Relaxed structures: La4Ge3

In La4Ge3, one Ge atom in 12 was replaced by Si or Bi. All runs used one cell of 28 atoms, in which the atoms and the lattice relaxed.

La4Ge3 (I-43d), relaxed in r2SCAN:
{"group": "I-43d", "cell": {"a": 9.395}, "sites": [["Ge", "12b", 0, 0.25, 0.875], ["La", "16c", 0.0658, 0.4342, 0.5658]]}

La4Ge3 (I-43d), relaxed in PBEsol:
{"group": "I-43d", "cell": {"a": 9.219}, "sites": [["Ge", "12b", 0, 0.25, 0.875], ["La", "16c", 0.0694, 0.4306, 0.5694]]}

La4Ge3 (I-43d), relaxed in HSE06:
{"group": "I-43d", "cell": {"a": 9.398}, "sites": [["Ge", "12b", 0, 0.25, 0.875], ["La", "16c", 0.0647, 0.4353, 0.5647]]}

La4Ge3 (I-43d), relaxed in HSE12:
{"group": "I-43d", "cell": {"a": 9.405}, "sites": [["Ge", "12b", 0, 0.25, 0.875], ["La", "16c", 0.0643, 0.4357, 0.5643]]}

Si substituting for Ge in La4Ge3 (I-43d), 1 in 12, relaxed in r2SCAN:
{"group": "P-4", "cell": {"a": 9.392, "c": 9.387}, "sites": [["Ge", "1c", 0.5, 0.5, 0], ["Ge", "2g", 0, 0.5, 0.25], ["Ge", "4h", 0.125, 0.2499, 0.875], ["Ge", "4h", 0.2501, 0.6253, 0.625], ["La", "4h", 0.0655, 0.3151, 0.5588], ["La", "4h", 0.0658, 0.1839, 0.1913], ["La", "4h", 0.1841, 0.5658, 0.9408], ["La", "4h", 0.3158, 0.566, 0.3091], ["Si", "1b", 0, 0, 0.5]]}

Si substituting for Ge in La4Ge3 (I-43d), 1 in 12, relaxed in PBEsol:
{"group": "P-4", "cell": {"a": 9.216, "c": 9.209}, "sites": [["Ge", "1c", 0.5, 0.5, 0], ["Ge", "2g", 0, 0.5, 0.2501], ["Ge", "4h", 0.125, 0.25, 0.8751], ["Ge", "4h", 0.25, 0.625, 0.6249], ["La", "4h", 0.0691, 0.3183, 0.5552], ["La", "4h", 0.0692, 0.1802, 0.1953], ["La", "4h", 0.1805, 0.5694, 0.9445], ["La", "4h", 0.3194, 0.5695, 0.3055], ["Si", "1b", 0, 0, 0.5]]}

Si substituting for Ge in La4Ge3 (I-43d), 1 in 12, relaxed in HSE06:
{"group": "P-4", "cell": {"a": 9.394, "c": 9.39}, "sites": [["Ge", "1c", 0.5, 0.5, 0], ["Ge", "2g", 0, 0.5, 0.25], ["Ge", "4h", 0.1249, 0.2499, 0.875], ["Ge", "4h", 0.25, 0.6252, 0.6249], ["La", "4h", 0.0644, 0.3137, 0.5599], ["La", "4h", 0.0647, 0.1849, 0.1904], ["La", "4h", 0.1851, 0.5648, 0.9398], ["La", "4h", 0.3148, 0.5649, 0.3102], ["Si", "1b", 0, 0, 0.5]]}

Si substituting for Ge in La4Ge3 (I-43d), 1 in 12, relaxed in HSE12:
{"group": "P-4", "cell": {"a": 9.401, "c": 9.398}, "sites": [["Ge", "1c", 0.5, 0.5, 0], ["Ge", "2g", 0, 0.5, 0.25], ["Ge", "4h", 0.1249, 0.2499, 0.875], ["Ge", "4h", 0.25, 0.6252, 0.6249], ["La", "4h", 0.064, 0.3134, 0.5603], ["La", "4h", 0.0643, 0.1853, 0.19], ["La", "4h", 0.1855, 0.5644, 0.9394], ["La", "4h", 0.3144, 0.5645, 0.3106], ["Si", "1b", 0, 0, 0.5]]}

Bi substituting for Ge in La4Ge3 (I-43d), 1 in 12, relaxed in r2SCAN:
{"group": "P-4", "cell": {"a": 9.446, "c": 9.425}, "sites": [["Bi", "1b", 0, 0, 0.5], ["Ge", "1c", 0.5, 0.5, 0], ["Ge", "2g", 0, 0.5, 0.2491], ["Ge", "4h", 0.1264, 0.2501, 0.8732], ["Ge", "4h", 0.2489, 0.6255, 0.6245], ["La", "4h", 0.066, 0.1876, 0.1852], ["La", "4h", 0.0707, 0.3287, 0.5624], ["La", "4h", 0.1847, 0.5652, 0.9406], ["La", "4h", 0.3154, 0.5642, 0.3086]]}

Bi substituting for Ge in La4Ge3 (I-43d), 1 in 12, relaxed in PBEsol:
{"group": "P-4", "cell": {"a": 9.268, "c": 9.261}, "sites": [["Bi", "1b", 0, 0, 0.5], ["Ge", "1c", 0.5, 0.5, 0], ["Ge", "2g", 0, 0.5, 0.2483], ["Ge", "4h", 0.1257, 0.2501, 0.8723], ["Ge", "4h", 0.2499, 0.6274, 0.6247], ["La", "4h", 0.0699, 0.1846, 0.1878], ["La", "4h", 0.0725, 0.332, 0.5586], ["La", "4h", 0.1813, 0.5688, 0.9436], ["La", "4h", 0.3189, 0.5689, 0.3055]]}

Bi substituting for Ge in La4Ge3 (I-43d), 1 in 12, relaxed in HSE06:
{"group": "P-4", "cell": {"a": 9.447, "c": 9.415}, "sites": [["Bi", "1b", 0, 0, 0.5], ["Ge", "1c", 0.5, 0.5, 0], ["Ge", "2g", 0, 0.5, 0.2495], ["Ge", "4h", 0.1264, 0.25, 0.8734], ["Ge", "4h", 0.2489, 0.6255, 0.6245], ["La", "4h", 0.0652, 0.188, 0.185], ["La", "4h", 0.0695, 0.3273, 0.5633], ["La", "4h", 0.1853, 0.5641, 0.94], ["La", "4h", 0.3145, 0.5632, 0.3096]]}

Bi substituting for Ge in La4Ge3 (I-43d), 1 in 12, relaxed in HSE12:
{"group": "P-4", "cell": {"a": 9.455, "c": 9.422}, "sites": [["Bi", "1b", 0, 0, 0.5], ["Ge", "1c", 0.5, 0.5, 0], ["Ge", "2g", 0, 0.5, 0.2497], ["Ge", "4h", 0.1264, 0.25, 0.8735], ["Ge", "4h", 0.2488, 0.6253, 0.6245], ["La", "4h", 0.0646, 0.1885, 0.1846], ["La", "4h", 0.0691, 0.3269, 0.5639], ["La", "4h", 0.1858, 0.5636, 0.9396], ["La", "4h", 0.3141, 0.5627, 0.3101]]}
